Relaxed structures: CuInS2

The amount of Sb in CuInS2 was varied, by putting it in place of one In atom in cells of 64, 32 and 16 atoms. In each cell the atoms and the lattice relaxed.

Sb substituting for In in CuInS2 (P-4m2), 6.25% Sb, relaxed in r2SCAN (our DFT code):
{"group": "I-42m", "cell": {"a": 11.15, "c": 21.994}, "sites": [["Cu", "16j", 0.0009, 0.2496, 0.375], ["Cu", "16j", 0.0012, 0.2514, 0.8744], ["In", "2b", 0, 0, 0.5], ["In", "4c", 0, 0.5, 0], ["In", "4d", 0, 0.5, 0.25], ["In", "4e", 0, 0, 0.2499], ["In", "8i", 0.2483, 0.2483, 0.5009], ["In", "8i", 0.2499, 0.2499, 0.2493], ["S", "8i", 0.1236, 0.1236, 0.57], ["S", "8i", 0.1253, 0.1253, 0.3189], ["S", "8i", 0.1255, 0.1255, 0.8192], ["S", "8i", 0.1321, 0.1321, 0.0744], ["S", "16j", 0.1234, 0.3746, 0.6807], ["S", "16j", 0.1252, 0.3744, 0.4309], ["Sb", "2a", 0, 0, 0]]}

Sb substituting for In in CuInS2 (P-4m2), 6.25% Sb, relaxed in PBEsol (our DFT code):
{"group": "I-42m", "cell": {"a": 11.061, "c": 21.848}, "sites": [["Cu", "16j", 0.0007, 0.2496, 0.3749], ["Cu", "16j", 0.0016, 0.2514, 0.8744], ["In", "2b", 0, 0, 0.5], ["In", "4c", 0, 0.5, 0], ["In", "4d", 0, 0.5, 0.25], ["In", "4e", 0, 0, 0.25], ["In", "8i", 0.2486, 0.2486, 0.5008], ["In", "8i", 0.2498, 0.2498, 0.2493], ["S", "8i", 0.1239, 0.1239, 0.571], ["S", "8i", 0.1252, 0.1252, 0.3201], ["S", "8i", 0.1255, 0.1255, 0.8201], ["S", "8i", 0.1316, 0.1316, 0.0753], ["S", "16j", 0.1236, 0.3748, 0.6796], ["S", "16j", 0.125, 0.3743, 0.4299], ["Sb", "2a", 0, 0, 0]]}

Sb substituting for In in CuInS2 (P-4m2), 6.25% Sb, relaxed in HSE06 (our DFT code):
{"group": "I-42m", "cell": {"a": 11.207, "c": 22.089}, "sites": [["Cu", "16j", 0.0008, 0.2496, 0.3748], ["Cu", "16j", 0.0011, 0.2518, 0.8744], ["In", "2b", 0, 0, 0.5], ["In", "4c", 0, 0.5, 0], ["In", "4d", 0, 0.5, 0.25], ["In", "4e", 0, 0, 0.2496], ["In", "8i", 0.2475, 0.2475, 0.5007], ["In", "8i", 0.25, 0.25, 0.7494], ["S", "8i", 0.1233, 0.1233, 0.5686], ["S", "8i", 0.1252, 0.1252, 0.3173], ["S", "8i", 0.1254, 0.1254, 0.8179], ["S", "8i", 0.1327, 0.1327, 0.0723], ["S", "16j", 0.1236, 0.3745, 0.6823], ["S", "16j", 0.125, 0.3743, 0.4324], ["Sb", "2a", 0, 0, 0]]}

Sb substituting for In in CuInS2 (P-4m2), 12.5% Sb, relaxed in r2SCAN (our DFT code):
{"group": "I-42m", "cell": {"a": 11.181, "c": 11.008}, "sites": [["Cu", "16j", 0.0007, 0.2508, 0.7505], ["In", "2a", 0, 0, 0], ["In", "4c", 0, 0.5, 0], ["In", "8i", 0.2485, 0.2485, 0.9998], ["S", "8i", 0.1241, 0.1241, 0.8609], ["S", "8i", 0.1325, 0.1325, 0.3521], ["S", "16j", 0.1244, 0.3748, 0.6378], ["Sb", "2b", 0, 0, 0.5]]}

Sb substituting for In in CuInS2 (P-4m2), 12.5% Sb, relaxed in PBEsol (our DFT code):
{"group": "I-42m", "cell": {"a": 11.09, "c": 10.935}, "sites": [["Cu", "16j", 0.0014, 0.2509, 0.7505], ["In", "2a", 0, 0, 0], ["In", "4c", 0, 0.5, 0], ["In", "8i", 0.2489, 0.2489, 0], ["S", "8i", 0.1244, 0.1244, 0.859], ["S", "8i", 0.132, 0.132, 0.3503], ["S", "16j", 0.1247, 0.3751, 0.6401], ["Sb", "2b", 0, 0, 0.5]]}

Sb substituting for In in CuInS2 (P-4m2), 12.5% Sb, relaxed in HSE06 (our DFT code):
{"group": "I-42m", "cell": {"a": 11.243, "c": 11.048}, "sites": [["Cu", "16j", 0.0007, 0.2511, 0.7501], ["In", "2a", 0, 0, 0], ["In", "4c", 0, 0.5, 0], ["In", "8i", 0.2475, 0.2475, 0.9998], ["S", "8i", 0.1236, 0.1236, 0.8635], ["S", "8i", 0.1327, 0.1327, 0.3568], ["S", "16j", 0.1247, 0.375, 0.6347], ["Sb", "2b", 0, 0, 0.5]]}

Sb substituting for In in CuInS2 (P-4m2), 25% Sb, relaxed in r2SCAN (our DFT code):
{"group": "I-4m2", "cell": {"a": 7.94, "c": 11.061}, "sites": [["Cu", "8g", 0.2459, 0.2459, 0], ["In", "2d", 0, 0.5, 0.75], ["In", "4e", 0, 0, 0.2566], ["S", "8i", 0, 0.2415, 0.3993], ["S", "8i", 0, 0.2468, 0.8854], ["Sb", "2c", 0, 0.5, 0.25]]}

Sb substituting for In in CuInS2 (P-4m2), 25% Sb, relaxed in PBEsol (our DFT code):
{"group": "I-4m2", "cell": {"a": 7.875, "c": 10.977}, "sites": [["Cu", "8g", 0.2456, 0.2456, 0], ["In", "2d", 0, 0.5, 0.75], ["In", "4e", 0, 0, 0.2561], ["S", "8i", 0, 0.2418, 0.4012], ["S", "8i", 0, 0.2469, 0.8879], ["Sb", "2c", 0, 0.5, 0.25]]}

Sb substituting for In in CuInS2 (P-4m2), 25% Sb, relaxed in WC (GPAW):
{"group": "I-4m2", "cell": {"a": 7.889, "c": 10.98}, "sites": [["Cu", "8g", 0.2453, 0.2453, 0], ["In", "2d", 0, 0.5, 0.75], ["In", "4e", 0, 0, 0.2563], ["S", "8i", 0, 0.2419, 0.4005], ["S", "8i", 0, 0.2468, 0.8869], ["Sb", "2c", 0, 0.5, 0.25]]}

Sb substituting for In in CuInS2 (P-4m2), 25% Sb, relaxed in r2SCAN+D3(BJ) (GPAW):
{"group": "I-4m2", "cell": {"a": 7.907, "c": 11.003}, "sites": [["Cu", "8g", 0.245, 0.245, 0], ["In", "2d", 0, 0.5, 0.75], ["In", "4e", 0, 0, 0.2576], ["S", "8i", 0, 0.242, 0.3996], ["S", "8i", 0, 0.2463, 0.8846], ["Sb", "2c", 0, 0.5, 0.25]]}

Sb substituting for In in CuInS2 (P-4m2), 25% Sb, relaxed in HSE06 (our DFT code):
{"group": "I-4m2", "cell": {"a": 7.997, "c": 11.069}, "sites": [["Cu", "8g", 0.2461, 0.2461, 0], ["In", "2d", 0, 0.5, 0.75], ["In", "4e", 0, 0, 0.2555], ["S", "8i", 0, 0.2408, 0.3952], ["S", "8i", 0, 0.2474, 0.8827], ["Sb", "2c", 0, 0.5, 0.25]]}
